Relaxed structures: Sc4InN5

In Sc4InN5, every In atom was replaced by Al or Ga. Each began in the structure of Sc4InN5, and the atoms and the lattice relaxed within its symmetry.

Sc4InN5 (Immm), relaxed in PBEsol:
{"group": "Immm", "cell": {"a": 3.193, "b": 4.505, "c": 15.893}, "sites": [["In", "2a", 0, 0, 0], ["N", "2d", 0, 0.5, 0], ["N", "4j", 0, 0.5, 0.1988], ["N", "4j", 0, 0.5, 0.3941], ["Sc", "4i", 0, 0, 0.2005], ["Sc", "4i", 0, 0, 0.399]]}

Sc4AlN5 (Immm), relaxed in PBEsol:
{"group": "Immm", "cell": {"a": 3.1, "b": 4.433, "c": 15.479}, "sites": [["Al", "2a", 0, 0, 0], ["N", "2d", 0, 0.5, 0], ["N", "4j", 0, 0.5, 0.2004], ["N", "4j", 0, 0.5, 0.4072], ["Sc", "4i", 0, 0, 0.1977], ["Sc", "4i", 0, 0, 0.4024]]}

Sc4GaN5 (Immm), relaxed in PBEsol:
{"group": "Immm", "cell": {"a": 3.13, "b": 4.458, "c": 15.538}, "sites": [["Ga", "2a", 0, 0, 0], ["N", "2d", 0, 0.5, 0], ["N", "4j", 0, 0.5, 0.2], ["N", "4j", 0, 0.5, 0.4034], ["Sc", "4i", 0, 0, 0.1984], ["Sc", "4i", 0, 0, 0.4021]]}

Sc4GaN5 (Immm), held on the lattice of Sc4InN5, relaxed in PBEsol:
{"group": "Immm", "cell": {"a": 3.193, "b": 4.505, "c": 15.893}, "sites": [["Ga", "2a", 0, 0, 0], ["N", "2d", 0, 0.5, 0], ["N", "4j", 0, 0.5, 0.1999], ["N", "4j", 0, 0.5, 0.4029], ["Sc", "4i", 0, 0, 0.1988], ["Sc", "4i", 0, 0, 0.4023]]}
